Trigonal Cu2NiO2F from first principles

The starting structure is that of Li2CoO2F (P-3m1), with Co replaced by Ni, and Li replaced by Cu.

VASP relaxed the atoms and the lattice in PBE+U, with PBE PAW potentials (O, F, Ni_pv, Cu), a 520 eV cutoff, Gaussian smearing of 0.05 eV, U = 6.2 eV on Ni d and 9×9×2 k-points along the computed cell's own vectors. r2SCAN was run once at that geometry, with no U, from the same starting spins. The spins are collinear and spin–orbit coupling is left out, so no moment has an orbital part. An atom's moment is the part within a sphere round it, so the atoms' moments needn't add up to the cell's. In a test, such moments on V to Ni lay typically 0.2 to 0.4 μB from measured ordered moments. In a test, a search of spin orders like the one below ended with antiparallel spins for three in four known antiferromagnets, and with parallel ones for seven in eight ferromagnets.

Computing times, on virtual CPUs of a shared server
Method | k-points | Work | Runs | Total CPU time
PBE+U (VASP) | 9×9×2 | 1 cell of 12 atoms, relaxed | 16 | 49 h
r2SCAN (VASP) | 9×9×2 | 1 cell of 12 atoms, fixed geometry | 1 | 8.7 h
A total includes any relaxation, mostly from another method's geometry, and further runs for band edges, spin states, other properties or references, whose cells and meshes can differ.

A machine-learned potential finds that the relaxed structure, once disturbed, distorts and gains about 73 meV per atom or more. In a metal, r2SCAN tends to overstate moments. The PBE+U formation energy is against the pure elements, each relaxed by the same method but with no U on Ni. It includes the fitted corrections of Wang et al. (2021) that the Materials Project uses: −0.687 eV for each O, −0.462 eV for each F and −2.541 eV for each Ni. In a test on known compounds, such values lay typically 0.05 eV per atom from measured enthalpies, and over 0.18 in one case of ten. It doesn't show whether the crystal is stable against other compounds.

The crystal is trigonal (P-3m1). Its 12-atom cell in fractional coordinates:
a, b, c = 3.019, 3.019, 15.646 Å; α, β, γ = 90°, 90°, 120°
O 0.6667 0.3333 0.0815
O 0.3333 0.6667 0.9185
O 0 0 0.232
O 0 0 0.768
F 0.6667 0.3333 0.5921
F 0.3333 0.6667 0.4079
Ni 0.6667 0.3333 0.8446
Ni 0.3333 0.6667 0.1554
Cu 0.6667 0.3333 0.3064
Cu 0.3333 0.6667 0.6936
Cu 0 0 0
Cu 0 0 0.5

Spin moments in μB, in the same order of atoms:
PBE+U: −0.07 −0.07 −0.04 −0.04 −0.02 −0.02 1.72 1.72 −0.30 −0.30 −0.50 −0.13
r2SCAN: −0.01 −0.01 0.01 0.01 −0.02 −0.02 1.51 1.51 −0.26 −0.26 −0.46 −0.10

Net spin moment of the 12-atom cell: PBE+U gives 1.98 μB, r2SCAN gives 1.98 μB
Formation energy: PBE+U gives −0.987 eV/atom
Volume: PBE+U gives 10.29 Å³ per atom

In PBE+U the state given has antiparallel spins that don't cancel, and no gap or one of under 0.1 eV. Its spins started with sizes of 3 μB on Ni and 1 μB on Cu. The crystal was first relaxed from a start with parallel spins, and two other patterns of signs were then tried at that geometry. The first state is the one given. The nearest other had antiparallel spins that cancel, and lay 5 meV per atom of Cu or Ni above it. So small a difference leaves the true order open. The relaxation kept the symmetry of the atoms and their starting spins. Any distortions of under 0.02 Å were then averaged out.